Computed properties of SnGeSi4 (P-3m1)

The starting structure is that of Si (Fd-3m), with 1/6 of the Si replaced by Sn and 1/6 of the Si replaced by Ge in one ordered arrangement.

Method
r2SCAN: meta-GGA DFT (VASP), gave the structure
PBEsol: plane-wave DFT (GPAW), relaxed for itself
SevenNet-l3i5: machine-learned potential, relaxed for itself
LAK: meta-GGA DFT (VASP), at the r2SCAN geometry

Computing times, on virtual CPUs of a shared Intel Xeon server
Method | k-points | One run
r2SCAN (VASP) | 10×10×2 | not given
r2SCAN (GPAW) | 10×10×2 | 13 min on 8 CPUs
PBEsol (GPAW) | 10×10×2 | 2.8 min on 2 CPUs
LAK (VASP) | 10×10×2 | not given
MS1 (VASP) | 10×10×2 | not given
HSE06 (VASP) | 10×10×2 | not given
HSE12 (VASP) | 10×10×2 | not given
SevenNet-l3i5 | n/a | under 1 s on 1 CPU
One run is the wall time to compute the 12-atom cell from scratch, at fixed geometry with those k-points, plus any analysis of its bands, orbitals and charges, which differs between methods. HSE06 (VASP) takes its exact exchange from every second k-point along each axis. HSE12 (VASP) takes its exact exchange from every second k-point along each axis.

The density of states is a broadened average over interpolated bands, and can be 20% or more from the value at the Fermi level itself.

Properties
Property | r2SCAN | PBEsol | SevenNet-l3i5 | LAK
Band gap (eV) | 0.00 | 0.00 | n/a | 0.19
Formation energy (eV/atom) | 0.105 | 0.092 | 0.078 | n/a
Volume per atom (Å³) | 22.70 | 22.58 | 23.26 | n/a
Bulk modulus (GPa) | n/a | n/a | 73 | n/a
Density of states within 0.4 eV of E_F (states/eV per atom) | 0.10 | 0.14 | n/a | n/a

It has no band gap in r2SCAN, and the states at the Fermi level are mainly Si p, Ge p, Sn p and Si s.

Stability
At 0 K, SevenNet-l3i5 finds no imaginary vibration in a supercell of 48 atoms. In r2SCAN it is unstable against its elements.

Structure
The crystal is trigonal (P-3m1). Its primitive cell in extended XYZ format, in Å:
12
Lattice="3.9929 0 0 -1.9965 3.458 0 0 0 19.7257" pbc="T T T"
Si 0 2.305 11.774
Si 0 0 11.044
Si 0 0 18.545
Si 1.996 1.153 17.817
Si 0 2.305 1.909
Si 0 0 1.181
Si 0 0 8.682
Si 1.996 1.153 7.952
Ge 0 2.305 14.157
Ge 1.996 1.153 5.568
Sn 1.996 1.153 15.221
Sn 0 2.305 4.505